Crystal record: BaSr3Zr4O12 (P-42m)

This crystal was modelled from SrZrO3 (I4/mcm) by replacing 25% of the Sr by Ca in an ordered pattern, then replacing Ca by Ba.

How was it computed?
The geometry is from HSE06 (VASP, 520 eV cutoff) under symmetry constraints. Values from r2SCAN (VASP) and the machine-learned potential SevenNet-l3i5 follow a separate relaxation.

Computing times, on virtual CPUs of a shared Intel Xeon server
Method | k-points | One run
HSE06 (VASP) | 3×3×2 | not given
r2SCAN (VASP) | 4×4×3 | not given
rMGGAC (VASP) | 4×4×3 | not given
TASK (GPAW) | 4×4×3 | 6.6 min on 4 CPUs
CAM-B3LYP (VASP) | 2×2×2 | not given
HSE06+BSE (VASP) | 4×4×3 | not given
SevenNet-l3i5 | n/a | 1.2 s on 1 CPU
One run is the wall time to compute the 20-atom cell from scratch, at fixed geometry with those k-points, plus any analysis of its bands, orbitals and charges, which differs between methods. Semilocal runs correct the energies, forces and stresses of HSE06 (VASP) for a coarse k-mesh, and a single run's time leaves them out. The time of a method with +BSE in its name includes its semilocal bands and screening, but not the run whose gap it borrows.

The HSE06 k-mesh is coarse, which can put its gap about 0.05 eV off.

Where are the atoms?
The crystal is tetragonal (P-42m). Its primitive cell in POSCAR format:
BaSr3Zr4O12
1.0
0 5.8088 0
5.8088 0 0
0 0 -8.3561
O Ba Sr Zr
12 1 3 4
Direct
0 0 0.75
0.5 0.5 0.25
0 0 0.25
0.5 0.5 0.75
0.7026 0.2026 0.0089
0.1997 0.6997 0.5016
0.8003 0.3003 0.5016
0.2974 0.7974 0.0089
0.1997 0.3003 0.9984
0.7026 0.7974 0.4911
0.2974 0.2026 0.4911
0.8003 0.6997 0.9984
0.5 0 0.75
0 0.5 0.25
0 0.5 0.75
0.5 0 0.25
0 0 0.0019
0.5 0.5 0.4981
0 0 0.4981
0.5 0.5 0.0019

What is known of its stability?
At 0 K, SevenNet-l3i5 finds it unstable, with imaginary vibration at the zone centre (down to 83i cm⁻¹).

What does the calculation predict?
Method | Band gap (eV) | Formation energy (eV/atom) | Volume per atom (Å³) | Harmonic-mean electron mass (m_e)
HSE06 | 5.10 | −3.458 | 14.10 | n/a
r2SCAN | 4.08 | −3.633 | 14.20 | 0.667
SevenNet-l3i5 | n/a | −3.226 | 14.65 | n/a

In HSE06 the gap is indirect; the conduction edge is mainly Zr d. CAM-B3LYP typically makes a semiconductor's gap 2.5 eV too wide. The hybrid CAM-B3LYP in the program VASP disagrees on the band gap, giving 8.31 eV. Excitons were added by the Bethe-Salpeter equation (HSE06+BSE, in VASP), on PBEsol bands moved rigidly to the gap of HSE06. In tests, such excitons' binding energies lay up to 35% above those of published calculations. The ions are held still. In a polar crystal their screening weakens the real binding, at times severalfold if it is well under 1 eV. The equation's k-mesh and limited bands can put its refractive index 5% off, or 10% near the absorption edge. HSE06's gap is often 1 to 3 eV too narrow in a wide-gap crystal, and about 1 eV in a thin film, which puts the excitons too low by as much, and an index up to 15% too high. In HSE06+BSE, the lowest direct exciton's binding energy is 0.52 eV and the mean refractive index at 589 nm is 2.18. The binding energy counts from the smallest direct gap, and that exciton is dark or weak.